Relaxed structures: Y2Ni2Ga3

Shear strain was applied to Y2Ni2Ga3 between [010] and [001]. The strain is the decrease of the right angle between them, in hundredths of a radian. Indices refer to the conventional cell of the ordered crystal (C2/m). Only the atoms relaxed in the strained cells.

Y2Ni2Ga3 (C2/m), relaxed in PBEsol (GPAW):
{"group": "C2/m", "cell": {"a": 9.934, "b": 4.016, "c": 6.692, "beta": 116.21}, "sites": [["Ga", "2a", 0, 0, 0], ["Ga", "4i", 0.1343, 0, 0.4433], ["Ni", "4i", 0.1337, 0.5, 0.2102], ["Y", "4i", 0.144, 0.5, 0.7779]]}

Y2Ni2Ga3 (C2/m), +1.5% shear strain between [010] and [001], relaxed in r2SCAN (VASP):
{"group": "P-1", "cell": {"a": 4.006, "b": 5.423, "c": 6.649, "alpha": 100.0, "beta": 106.93, "gamma": 111.29}, "sites": [["Ga", "1a", 0, 0, 0], ["Ga", "2i", 0.3045, 0.1651, 0.4417], ["Ni", "2i", 0.4235, 0.0587, 0.7906], ["Y", "2i", 0.1331, 0.4921, 0.776]]}

Y2Ni2Ga3 (C2/m), +3% shear strain between [010] and [001], relaxed in r2SCAN (VASP):
{"group": "P-1", "cell": {"a": 4.007, "b": 5.411, "c": 6.628, "alpha": 100.38, "beta": 106.37, "gamma": 110.96}, "sites": [["Ga", "1a", 0, 0, 0], ["Ga", "2i", 0.3056, 0.165, 0.4418], ["Ni", "2i", 0.4228, 0.0592, 0.7909], ["Y", "2i", 0.1322, 0.4922, 0.7761]]}

Y2Ni2Ga3 (C2/m), +3% shear strain between [010] and [001], relaxed in PBEsol (GPAW):
{"group": "P-1", "cell": {"a": 4.017, "b": 5.333, "c": 6.602, "alpha": 100.41, "beta": 106.49, "gamma": 111.36}, "sites": [["Ga", "1a", 0, 0, 0], ["Ga", "2i", 0.3112, 0.1746, 0.4432], ["Ni", "2i", 0.4221, 0.0577, 0.7901], ["Y", "2i", 0.1321, 0.4901, 0.7779]]}

Y2Ni2Ga3 (C2/m), +4.5% shear strain between [010] and [001], relaxed in r2SCAN (VASP):
{"group": "P-1", "cell": {"a": 4.007, "b": 5.398, "c": 6.608, "alpha": 100.76, "beta": 105.81, "gamma": 110.63}, "sites": [["Ga", "1a", 0, 0, 0], ["Ga", "2i", 0.3066, 0.1648, 0.4417], ["Ni", "2i", 0.4224, 0.0599, 0.7913], ["Y", "2i", 0.1314, 0.4923, 0.7761]]}

Y2Ni2Ga3 (C2/m), +4.5% shear strain between [010] and [001], relaxed in PBEsol (GPAW):
{"group": "P-1", "cell": {"a": 4.017, "b": 5.321, "c": 6.582, "alpha": 100.79, "beta": 105.93, "gamma": 111.03}, "sites": [["Ga", "1a", 0, 0, 0], ["Ga", "2i", 0.3121, 0.1745, 0.4432], ["Ni", "2i", 0.4218, 0.0584, 0.7905], ["Y", "2i", 0.1313, 0.4902, 0.778]]}
